Computed properties of FePt6Zn (P4/mmm)

This crystal was built from FeNi6Zn (P4/mmm) by replacing Ni by Pt.

We optimised the atoms and lattice with plane-wave PBEsol in VASP, keeping the symmetry. For comparison we relaxed it with the machine-learned potential MACE-MPA-0.

Computing times, on virtual CPUs of a shared Intel Xeon server
Method | k-points | One run
PBEsol (VASP) | 11×11×6 | not given
MS-PBEl (VASP) | 11×11×6 | not given
r2SCAN (VASP) | 11×11×6 | not given
MACE-MPA-0 | n/a | under 1 s on 1 CPU
PBEsol+DMFT (w2dynamics) | 10×10×6 | 6.9 min on 8 CPUs
One run is the wall time to compute the 8-atom cell from scratch, at fixed geometry with those k-points, plus any analysis of its bands, orbitals and charges, which differs between methods. DMFT's k-points and times are for primitive cells, which can have fewer atoms, and one run covers its bands and all the iterations of its loop.

The anisotropy is the energy with the spins across an axis, as a mean over such directions, less that with them along it. Here that axis is the crystal's main axis of symmetry. It is the spin-orbit part alone, with no dipolar or shape energy, for a perfectly ordered crystal at 0 K, from the magnetic force theorem on a finer k-mesh than the one listed (in the first method, 17×17×8). In tests on 17 metals, PBEsol gave the measured sign for 16, but came within a factor of two for only 10. Bulk FePt6Zn was computed with parallel spins. At its relaxed geometry under PBEsol, the lower of two antiparallel starts ends about 35 meV per magnetic atom higher, and no other order was tried.

data_FePt6Zn
_symmetry_space_group_name_H-M 'P4/mmm'
_symmetry_Int_Tables_number 123
_cell_length_a 3.867
_cell_length_b 3.867
_cell_length_c 7.712
_cell_angle_alpha 90
_cell_angle_beta 90
_cell_angle_gamma 90
loop_
_atom_site_label
_atom_site_fract_x
_atom_site_fract_y
_atom_site_fract_z
Fe1 0 0 0
Pt1 0.5 0.5 0
Pt2 0.5 0.5 0.5
Pt3 0 0.5 0.2462
Zn1 0 0 0.5

Formation energy (eV/atom): PBEsol gives −0.269, MACE-MPA-0 gives −0.282
Spin moment per atom (μB): PBEsol gives 0.51
Volume per atom (Å³): PBEsol gives 14.41, MACE-MPA-0 gives 15.05
Magnetocrystalline anisotropy (positive for an easy axis), in meV/atom: PBEsol gives 0.025

It has no band gap in PBEsol, and the states at the Fermi level are mainly Pt d. With levels on about a quarter more k-points along each axis than its usual fine mesh, PBEsol gives a magnetocrystalline anisotropy (positive for an easy axis) of 0.044 meV/atom. Dynamical mean-field theory (PBEsol+DMFT in w2dynamics; U = 6.6 eV and J = 0.82 eV on Fe d) describes the paramagnet at 600 K. Such results depend on U and J. The paramagnet is a bad metal, in which d electrons of Fe scatter too strongly to form quasiparticles, so it has no mass enhancement. It has unscreened d moments of up to 2.8 μB.

At 0 K, MACE-MPA-0 finds no imaginary vibration in a supercell of 32 atoms.